InBiS2 (P3m1)

InBiS2 was derived from AuBiS2 (P3m1; itself made from MgTe by substitution) by replacing Au by In.

Structure relaxed by PBEsol in the program VASP. Also run on that structure: the hybrid HSEsol (VASP) and r2SCAN (VASP). Relaxed separately: the machine-learned potential PET-OMAD-S.

Computing times, on virtual CPUs of a shared server
Method | k-points | One run
PBEsol (VASP) | 11×11×6 | 86 s on 1 CPU
r2SCAN (VASP) | 11×11×6 | 6.4 min on 1 CPU
HSEsol (VASP) | 6×6×3 | 3.4 min on 8 CPUs
PET-OMAD-S | n/a | under 1 s on 1 CPU
One run is the wall time to compute the 4-atom cell from scratch, at fixed geometry with those k-points, plus any analysis of its bands, orbitals and charges, which differs between methods.

A machine-learned potential finds that this structure, once disturbed, distorts and gains at least 92 meV per atom. Spin-orbit coupling is left out of the properties listed below, though the crystal holds Bi. The formation energy's elemental references include the S8 molecule. In PBEsol, the conduction edge lies off the points of symmetry and was only roughly located, which at times puts the electron mass 10% or more off.

The crystal is trigonal (P3m1). Its primitive cell in extended XYZ format, in Å:
4
Lattice="4.594 0 0 -2.297 3.9785 0 0 0 7.8228" pbc="T T T"
S 0 2.652 3.342
S 2.297 1.326 6.489
In 0 2.652 7.637
Bi 2.297 1.326 3.967

In has 3 S at 2.89 Å; Bi has 4 S at 2.52 to 2.73 Å.

Band gap (eV): PBEsol gives 0.97, HSEsol gives 1.42, r2SCAN gives 1.15
Formation energy (eV/atom): PBEsol gives −0.136, PET-OMAD-S gives −0.118
Volume per atom (Å³): PBEsol gives 35.74, PET-OMAD-S gives 37.15
Harmonic-mean electron mass (m_e): PBEsol gives 0.965, r2SCAN gives 0.937
Harmonic-mean hole mass (m_e): PBEsol gives 0.55, r2SCAN gives 0.59
Highest TO phonon at Γ (cm⁻¹): PET-OMAD-S gives 308

In PBEsol the gap is indirect; the valence edge is mainly S p and In s; the conduction edge is mainly Bi p and S p.

At 0 K, local-orbital PBE in the program SIESTA finds no imaginary vibration at the zone centre, though PET-OMAD-S finds almost no stiffness against one strain.